Trigonal WTiSi3C5 from first principles

The starting structure is that of SiC (P3m1), with 1/5 of the Si replaced by W and 1/5 of the Si replaced by Ti in one ordered arrangement.

r2SCAN: meta-GGA DFT (VASP), gave the structure
HSE06: hybrid DFT (VASP), at the r2SCAN geometry
PBEsol: plane-wave DFT (VASP), relaxed for itself
RPA@r2SCAN: random-phase approximation (VASP), at the r2SCAN geometry

Computing times, on virtual CPUs of a shared AMD EPYC server
Method | k-points | One run
r2SCAN (VASP) | 11×11×2 | not given
r2SCAN (GPAW) | 11×11×2 | 6.6 min on 2 CPUs
PBEsol (VASP) | 11×11×2 | not given
LAK (VASP) | 11×11×2 | not given
HSE06 (VASP) | 16×16×4 | not given
RPA@r2SCAN (VASP) | n/a | not given
One run is the wall time to compute the 10-atom cell from scratch, at fixed geometry with those k-points, plus any analysis of its bands, orbitals and charges, which differs between methods. HSE06 (VASP) takes its exact exchange from every second k-point along each axis. The RPA's time for a cell covers about twenty starts of its program, on the primitive cell and several k-meshes, which count as one run.

The formation energy's elemental references include diamond-cubic C. The RPA's numerical error is about 5 meV per atom in a crystal with a clear gap and 15 in one without, or at times three times that, so it doesn't resolve smaller differences. HSE06 tends to make a metal's bands too wide and its moments too large, so a GGA is often nearer to measurement. The density of states is a broadened average over interpolated bands, and can be 20% or more from the value at the Fermi level itself.

The crystal is trigonal (P3m1). Its primitive cell in extended XYZ format, in Å:
10
Lattice="3.13 0 0 -1.565 2.7107 0 0 0 13.4716" pbc="T T T"
C 0 0 12.656
C 1.565 0.904 4.726
C 0 1.807 2.217
C 0 0 7.224
C 0 1.807 10.164
Si 0 0 5.338
Si 0 0 10.703
Si 1.565 0.904 2.818
Ti 0 1.807 8.037
W 0 1.807 0.108

Formation energy (eV/atom): r2SCAN gives −0.037, PBEsol gives 0.060, RPA@r2SCAN gives 0.053
Volume per atom (Å³): r2SCAN gives 11.43, PBEsol gives 11.34
Density of states at E_F (states/eV per atom): r2SCAN gives 0.31, HSE06 gives 0.24, PBEsol gives 0.34

It has no band gap in r2SCAN, and the states at the Fermi level are mainly W d and Ti d. It has none in HSE06 either.

At 0 K, the machine-learned potential PET-OMat-S finds no imaginary vibration in a supercell of 40 atoms.